Relaxed structures: Nb5Al2C3

Biaxial strain was applied to Nb5Al2C3 in the (0001) plane. Positive strain is tensile. Indices refer to the conventional cell of the ordered crystal (R-3m). The atoms and the rest of the lattice relaxed, so that the only stress is the imposed one.

Nb5Al2C3 (R-3m), +0.75% biaxial strain in the (0001) plane, relaxed in PBEsol (VASP):
{"group": "R-3m", "cell": {"a": 3.116, "c": 49.09}, "sites": [["Al", "6c", 0, 0, 0.4033], ["C", "3a", 0, 0, 0], ["C", "6c", 0, 0, 0.1399], ["Nb", "3b", 0, 0, 0.5], ["Nb", "6c", 0, 0, 0.218], ["Nb", "6c", 0, 0, 0.3084]]}

Nb5Al2C3 (R-3m), +1.5% biaxial strain in the (0001) plane, relaxed in PBEsol (VASP):
{"group": "R-3m", "cell": {"a": 3.139, "c": 48.793}, "sites": [["Al", "6c", 0, 0, 0.4033], ["C", "3a", 0, 0, 0], ["C", "6c", 0, 0, 0.1399], ["Nb", "3b", 0, 0, 0.5], ["Nb", "6c", 0, 0, 0.2179], ["Nb", "6c", 0, 0, 0.3085]]}

Nb5Al2C3 (R-3m), +2.25% biaxial strain in the (0001) plane, relaxed in PBEsol (VASP):
{"group": "R-3m", "cell": {"a": 3.163, "c": 48.479}, "sites": [["Al", "6c", 0, 0, 0.4033], ["C", "3a", 0, 0, 0], ["C", "6c", 0, 0, 0.1398], ["Nb", "3b", 0, 0, 0.5], ["Nb", "6c", 0, 0, 0.2179], ["Nb", "6c", 0, 0, 0.3086]]}

Nb5Al2C3 (R-3m), +2.25% biaxial strain in the (0001) plane, relaxed in SCAN (VASP):
{"group": "R-3m", "cell": {"a": 3.193, "c": 48.63}, "sites": [["Al", "6c", 0, 0, 0.4032], ["C", "3a", 0, 0, 0], ["C", "6c", 0, 0, 0.1396], ["Nb", "3b", 0, 0, 0.5], ["Nb", "6c", 0, 0, 0.2184], ["Nb", "6c", 0, 0, 0.3083]]}

Nb5Al2C3 (R-3m), +2.25% biaxial strain in the (0001) plane, other dimensions held, relaxed in PBEsol (VASP):
{"group": "R-3m", "cell": {"a": 3.163, "c": 49.372}, "sites": [["Al", "6c", 0, 0, 0.4034], ["C", "3a", 0, 0, 0], ["C", "6c", 0, 0, 0.14], ["Nb", "3b", 0, 0, 0.5], ["Nb", "6c", 0, 0, 0.2175], ["Nb", "6c", 0, 0, 0.3088]]}
